Relaxed structures: RhPt

In RhPt, every Rh atom was replaced by Co, Ru or Pd. Each began in the structure of RhPt, and the atoms and the lattice relaxed within its symmetry.

RhPt (R-3m), relaxed in PBEsol (our DFT code):
{"group": "R-3m", "cell": {"a": 2.722, "c": 26.728}, "sites": [["Pt", "6c", 0, 0, 0.3771], ["Rh", "6c", 0, 0, 0.1273]]}

RhPt (R-3m), relaxed in vdW-DF3-opt2 (Quantum ESPRESSO):
{"group": "R-3m", "cell": {"a": 2.74, "c": 26.902}, "sites": [["Pt", "6c", 0, 0, 0.3771], ["Rh", "6c", 0, 0, 0.1274]]}

RhPt (R-3m), relaxed in HSE06 (our DFT code):
{"group": "R-3m", "cell": {"a": 2.726, "c": 26.778}, "sites": [["Pt", "6c", 0, 0, 0.3776], ["Rh", "6c", 0, 0, 0.1284]]}

CoPt (R-3m), spin-polarized, relaxed in PBEsol (our DFT code):
{"group": "R-3m", "cell": {"a": 2.664, "c": 25.546}, "sites": [["Co", "6c", 0, 0, 0.1303], ["Pt", "6c", 0, 0, 0.3809]]}

CoPt (R-3m), spin-polarized, relaxed in r2SCAN (our DFT code):
{"group": "R-3m", "cell": {"a": 2.683, "c": 25.723}, "sites": [["Co", "6c", 0, 0, 0.1303], ["Pt", "6c", 0, 0, 0.3812]]}

RuPt (R-3m), relaxed in PBEsol (our DFT code):
{"group": "R-3m", "cell": {"a": 2.705, "c": 26.912}, "sites": [["Pt", "6c", 0, 0, 0.3777], ["Ru", "6c", 0, 0, 0.1289]]}

PdPt (R-3m), relaxed in PBEsol (our DFT code):
{"group": "R-3m", "cell": {"a": 2.751, "c": 27.042}, "sites": [["Pd", "6c", 0, 0, 0.1256], ["Pt", "6c", 0, 0, 0.3757]]}

PdPt (R-3m), relaxed in vdW-DF3-opt2 (Quantum ESPRESSO):
{"group": "R-3m", "cell": {"a": 2.771, "c": 27.267}, "sites": [["Pd", "6c", 0, 0, 0.1255], ["Pt", "6c", 0, 0, 0.3757]]}

PdPt (R-3m), relaxed in r2SCAN (our DFT code):
{"group": "R-3m", "cell": {"a": 2.765, "c": 27.325}, "sites": [["Pd", "6c", 0, 0, 0.1256], ["Pt", "6c", 0, 0, 0.3757]]}

PdPt (R-3m), relaxed in HSE06 (our DFT code):
{"group": "R-3m", "cell": {"a": 2.752, "c": 27.421}, "sites": [["Pd", "6c", 0, 0, 0.1255], ["Pt", "6c", 0, 0, 0.3757]]}

CoPt (R-3m), held on the lattice of RhPt, spin-polarized, relaxed in PBEsol (our DFT code):
{"group": "R-3m", "cell": {"a": 2.722, "c": 26.728}, "sites": [["Co", "6c", 0, 0, 0.1303], ["Pt", "6c", 0, 0, 0.3817]]}

CoPt (R-3m), held on the lattice of RhPt, spin-polarized, relaxed in r2SCAN (our DFT code):
{"group": "R-3m", "cell": {"a": 2.737, "c": 26.895}, "sites": [["Co", "6c", 0, 0, 0.1295], ["Pt", "6c", 0, 0, 0.3821]]}
